Relaxed structures: YInSe3

Films of YInSe3 with (100) faces were cut to different thicknesses. Each has the bulk's composition, and bare surfaces. Indices refer to the conventional cell of the ordered crystal (P21/m). The in-plane lattice was held at the bulk's, and all atoms relaxed.

YInSe3 (P21/m), relaxed in r2SCAN (VASP):
{"group": "P2_1/m", "cell": {"a": 7.324, "b": 4.182, "c": 10.715, "beta": 109.19}, "sites": [["In", "2e", 0.3356, 0.25, 0.8827], ["Se", "2e", 0.1527, 0.25, 0.637], ["Se", "2e", 0.2778, 0.75, 0.017], ["Se", "2e", 0.3524, 0.25, 0.3381], ["Y", "2e", 0.27, 0.75, 0.4835]]}

The (100) surface of YInSe3 (P21/m), 7.0 Å film, relaxed in r2SCAN (VASP):
10
Lattice="4.1818 0 0 0 10.7081 0 0 0 17.9791" pbc="T T F"
Se 3.136 3.958 6.453
Se 1.045 0.244 7.474
Y 1.045 5.615 7.557
Se 3.136 7.523 7.744
In 3.136 1.84 7.827
In 1.045 0.139 10.152
Se 1.045 5.164 10.235
Y 3.136 7.072 10.422
Se 3.136 1.735 10.505
Se 1.045 8.729 11.526

The (100) surface of YInSe3 (P21/m), 7.0 Å film, relaxed in PBEsol (GPAW):
10
Lattice="4.1289 0 0 0 10.1891 0 0 0 17.9791" pbc="T T F"
Se 3.097 3.836 6.346
Se 1.032 0.179 7.482
Y 1.032 5.415 7.523
In 3.097 1.793 7.837
Se 3.097 7.312 7.849
In 1.032 0.09 10.142
Se 1.032 4.76 10.13
Se 3.097 1.704 10.497
Y 3.097 6.657 10.456
Se 1.032 8.236 11.633

The (100) surface of YInSe3 (P21/m), 13.9 Å film, relaxed in r2SCAN (VASP):
20
Lattice="4.1818 0 0 0 10.7081 0 0 0 24.9383" pbc="T T F"
Se 3.136 3.739 6.457
Se 1.045 0.086 7.59
Y 1.045 5.409 7.582
In 3.136 1.698 7.932
Se 3.136 7.256 7.927
Se 1.045 4.7 10.209
In 1.045 10.704 10.24
Se 3.136 1.553 10.641
Y 3.136 6.54 10.616
Se 1.045 8.444 11.4
Se 3.136 6.221 13.539
Se 1.045 2.405 14.297
Y 1.045 8.126 14.322
In 3.136 3.962 14.698
Se 3.136 9.966 14.73
In 1.045 2.259 17.006
Se 1.045 7.41 17.011
Se 3.136 3.872 17.348
Y 3.136 9.257 17.357
Se 1.045 0.219 18.481

The (100) surface of YInSe3 (P21/m), 13.9 Å film, relaxed in PBEsol (GPAW):
20
Lattice="4.1289 0 0 0 10.1891 0 0 0 24.9383" pbc="T T F"
Se 3.097 3.832 6.356
Y 1.032 5.452 7.511
Se 1.032 0.278 7.67
In 3.097 1.917 8.004
Se 3.097 7.277 7.993
Se 1.032 4.547 10.046
In 1.032 0.211 10.3
Y 3.097 6.36 10.588
Se 3.097 1.78 10.704
Se 1.032 8.161 11.505
Se 3.097 5.794 13.433
Se 1.032 1.986 14.234
Y 1.032 7.595 14.351
In 3.097 3.555 14.639
Se 3.097 9.408 14.892
In 1.032 1.849 16.934
Se 1.032 6.678 16.945
Se 3.097 3.488 17.268
Y 3.097 8.503 17.427
Se 1.032 10.123 18.582

The (100) surface of YInSe3 (P21/m), 20.9 Å film, relaxed in r2SCAN (VASP):
30
Lattice="4.1818 0 0 0 10.7081 0 0 0 31.8975" pbc="T T F"
Se 3.136 3.523 6.469
Y 1.045 5.19 7.602
Se 1.045 10.565 7.576
In 3.136 1.47 7.927
Se 3.136 7.036 7.951
Se 1.045 4.474 10.225
In 1.045 10.462 10.225
Se 3.136 1.312 10.632
Y 3.136 6.312 10.639
Se 1.045 8.222 11.425
Se 3.136 6.016 13.555
Se 1.045 2.24 14.415
Y 1.045 7.939 14.359
In 3.136 3.816 14.805
Se 3.136 9.697 14.922
Se 1.045 6.947 16.976
In 1.045 2.12 17.092
Se 3.136 3.697 17.482
Y 3.136 8.706 17.538
Se 1.045 10.629 18.342
Se 3.136 8.422 20.472
Se 1.045 4.625 21.265
Y 1.045 10.333 21.258
Se 3.136 1.463 21.673
In 3.136 6.183 21.673
Se 1.045 9.609 23.946
In 1.045 4.467 23.97
Y 3.136 0.747 24.296
Se 3.136 6.08 24.321
Se 1.045 2.414 25.428

The (100) surface of YInSe3 (P21/m), 20.9 Å film, relaxed in PBEsol (GPAW):
30
Lattice="4.1289 0 0 0 10.1891 0 0 0 31.8975" pbc="T T F"
Se 3.097 3.738 6.311
Se 1.032 0.124 7.528
Y 1.032 5.332 7.506
In 3.097 1.759 7.878
Se 3.097 7.156 7.993
Se 1.032 4.423 10.039
In 1.032 0.048 10.158
Se 3.097 1.62 10.569
Y 3.097 6.23 10.592
Se 1.032 8.06 11.466
Se 3.097 5.817 13.456
Y 1.032 7.668 14.343
Se 1.032 2.087 14.421
In 3.097 3.681 14.82
Se 3.097 9.379 15.061
Se 1.032 6.459 16.837
In 1.032 1.968 17.078
Se 3.097 3.562 17.477
Y 3.097 8.17 17.554
Se 1.032 10.02 18.442
Se 3.097 7.778 20.432
Se 1.032 4.029 21.329
Y 1.032 9.608 21.306
In 3.097 5.6 21.739
Se 3.097 1.226 21.858
Se 1.032 8.682 23.904
In 1.032 3.889 24.019
Y 3.097 0.316 24.391
Se 3.097 5.525 24.369
Se 1.032 1.911 25.586
